Relaxed structures: GeSi5

One point defect at a time was put into GeSi5: Si vacancy (site 5 of 5); Ge vacancy. The perfect cell has 48 atoms. Its lattice was held, and the atoms relaxed.

A neutral Si vacancy (site 5 of 5) in GeSi5 (P2), 48-atom cell, relaxed in r2SCAN:
{"group": "C2", "cell": {"a": 17.318, "b": 10.953, "c": 10.954, "beta": 108.43}, "sites": [["Ge", "4c", 0.1562, 0.7538, 0.3126], ["Ge", "4c", 0.1576, 0.7458, 0.8435], ["Ge", "4c", 0.1686, 0.2529, 0.8309], ["Ge", "4c", 0.1727, 0.2474, 0.3394], ["Si", "2a", 0, 0.2509, 0], ["Si", "2b", 0, 0.2486, 0.5], ["Si", "2b", 0, 0.7507, 0.5], ["Si", "4c", 0.0007, 0.4978, 0.2482], ["Si", "4c", 0.0008, 0.002, 0.754], ["Si", "4c", 0.0669, 0.8815, 0.1314], ["Si", "4c", 0.0684, 0.6179, 0.9343], ["Si", "4c", 0.0813, 0.6257, 0.4136], ["Si", "4c", 0.0819, 0.8752, 0.6682], ["Si", "4c", 0.0823, 0.3766, 0.6634], ["Si", "4c", 0.0838, 0.1302, 0.9153], ["Si", "4c", 0.0839, 0.1222, 0.4177], ["Si", "4c", 0.0853, 0.3713, 0.1704], ["Si", "4c", 0.1649, 0.0044, 0.0799], ["Si", "4c", 0.1656, 0.5014, 0.5816], ["Si", "4c", 0.1658, 0.4956, 0.0846], ["Si", "4c", 0.1664, 0.9987, 0.5843], ["Si", "4c", 0.2447, 0.8778, 0.4895], ["Si", "4c", 0.2453, 0.6219, 0.7532], ["Si", "4c", 0.2476, 0.6218, 0.2489], ["Si", "4c", 0.2477, 0.8781, 0.0005]]}

A neutral Si vacancy (site 5 of 5) in GeSi5 (P2), 48-atom cell, relaxed in PBEsol:
{"group": "C2", "cell": {"a": 17.304, "b": 10.938, "c": 10.939, "beta": 108.48}, "sites": [["Ge", "4c", 0.1547, 0.7545, 0.3097], ["Ge", "4c", 0.1569, 0.745, 0.8452], ["Ge", "4c", 0.1689, 0.2532, 0.8305], ["Ge", "4c", 0.1736, 0.2472, 0.3402], ["Si", "2a", 0, 0.2511, 0], ["Si", "2b", 0, 0.2483, 0.5], ["Si", "2b", 0, 0.7508, 0.5], ["Si", "4c", 0.0003, 0.4988, 0.2468], ["Si", "4c", 0.0005, 0.0008, 0.7553], ["Si", "4c", 0.0634, 0.8782, 0.1242], ["Si", "4c", 0.0651, 0.6212, 0.9381], ["Si", "4c", 0.0812, 0.6261, 0.413], ["Si", "4c", 0.0821, 0.8749, 0.6689], ["Si", "4c", 0.0822, 0.3772, 0.6633], ["Si", "4c", 0.0837, 0.1305, 0.9151], ["Si", "4c", 0.084, 0.1214, 0.4171], ["Si", "4c", 0.0855, 0.3714, 0.171], ["Si", "4c", 0.1639, 0.0036, 0.0799], ["Si", "4c", 0.165, 0.4964, 0.0838], ["Si", "4c", 0.1656, 0.5017, 0.5811], ["Si", "4c", 0.1664, 0.9983, 0.5845], ["Si", "4c", 0.2438, 0.8777, 0.4877], ["Si", "4c", 0.245, 0.6214, 0.7541], ["Si", "4c", 0.2471, 0.6216, 0.2489], ["Si", "4c", 0.2477, 0.8789, 0.0007]]}

A neutral Ge vacancy in GeSi5 (P2), 48-atom cell, relaxed in r2SCAN:
47
Lattice="2.7382 8.2149 5.4767 -2.7382 -8.2149 5.4767 10.954 -0.0004 0" pbc="T T T"
Si 8.226 -0.006 0.015
Si 3.855 1.594 1.32
Si 1.368 -1.319 1.358
Si 6.747 -1.266 1.364
Si 9.638 1.355 1.369
Ge 2.772 -2.704 2.706
Si 5.319 0.157 2.702
Ge 8.216 2.737 2.731
Ge 8.187 -2.638 2.767
Si 0.15 0.133 2.778
Si 1.402 -4.086 4.081
Si 4.126 -1.314 4.117
Si 9.663 -1.279 4.121
Si 6.796 1.365 4.1
Si 9.62 4.095 4.124
Si 6.86 -4.081 4.168
Si 1.601 1.566 4.162
Si 3.842 3.879 4.175
Si 0.028 -2.751 5.44
Si 2.7 -5.475 5.463
Si 8.262 -5.499 5.467
Si 5.467 -2.72 5.491
Si 2.758 0.006 5.515
Si 8.204 0.005 5.464
Si 5.445 2.716 5.487
Si 10.978 2.74 5.494
Si 2.72 5.477 5.51
Si 8.227 5.483 5.463
Si -1.085 -4.361 6.783
Si 4.072 -4.109 6.82
Si 1.339 -1.385 6.834
Si 6.912 -1.433 6.841
Si 9.586 1.352 6.825
Si 6.855 4.106 6.798
Si 4.167 1.305 6.879
Si 12.279 4.155 6.855
Ge 8.378 -2.897 8.176
Si 5.505 -0.092 8.242
Si 10.922 -0.028 8.185
Ge 2.739 2.738 8.204
Ge 8.215 2.736 8.232
Ge 2.583 -2.873 8.259
Si 1.326 1.333 9.534
Si 4.063 -1.42 9.598
Si 9.598 -1.388 9.594
Si 6.82 1.326 9.619
Si 2.71 0.02 10.915

A neutral Ge vacancy in GeSi5 (P2), 48-atom cell, relaxed in PBEsol:
47
Lattice="2.7384 8.2072 5.4692 -2.7384 -8.2072 5.4692 10.939 0.0049 0" pbc="T T T"
Si 8.216 -0.004 0.021
Si 1.367 -1.316 1.348
Si 6.716 -1.242 1.368
Si 9.634 1.355 1.372
Si 3.775 1.663 1.353
Ge 2.775 -2.693 2.698
Si 5.279 0.192 2.69
Ge 8.206 2.739 2.727
Ge 8.168 -2.614 2.765
Si 0.173 0.145 2.783
Si 1.403 -4.077 4.072
Si 4.123 -1.302 4.112
Si 9.662 -1.267 4.118
Si 6.776 1.369 4.089
Si 1.661 1.617 4.121
Si 3.773 3.82 4.132
Si 9.618 4.094 4.118
Si 6.858 -4.072 4.175
Si 0.022 -2.764 5.441
Si 2.676 -5.472 5.468
Si 8.268 -5.488 5.475
Si 5.457 -2.712 5.488
Si 2.75 0.017 5.502
Si 8.186 0.007 5.45
Si 5.423 2.723 5.467
Si 10.977 2.732 5.475
Si 2.724 5.462 5.496
Si 8.225 5.484 5.451
Si -1.007 -4.429 6.81
Si 4.055 -4.1 6.811
Si 1.332 -1.382 6.817
Si 6.92 -1.445 6.837
Si 9.573 1.353 6.809
Si 6.847 4.107 6.778
Si 12.257 4.161 6.843
Si 4.169 1.301 6.869
Ge 8.398 -2.921 8.156
Si 5.504 -0.104 8.233
Si 10.9 -0.028 8.171
Ge 2.737 2.736 8.191
Ge 8.205 2.738 8.224
Ge 2.555 -2.88 8.256
Si 1.319 1.328 9.516
Si 4.048 -1.422 9.586
Si 9.583 -1.388 9.582
Si 6.804 1.325 9.615
Si 2.71 0.036 10.906
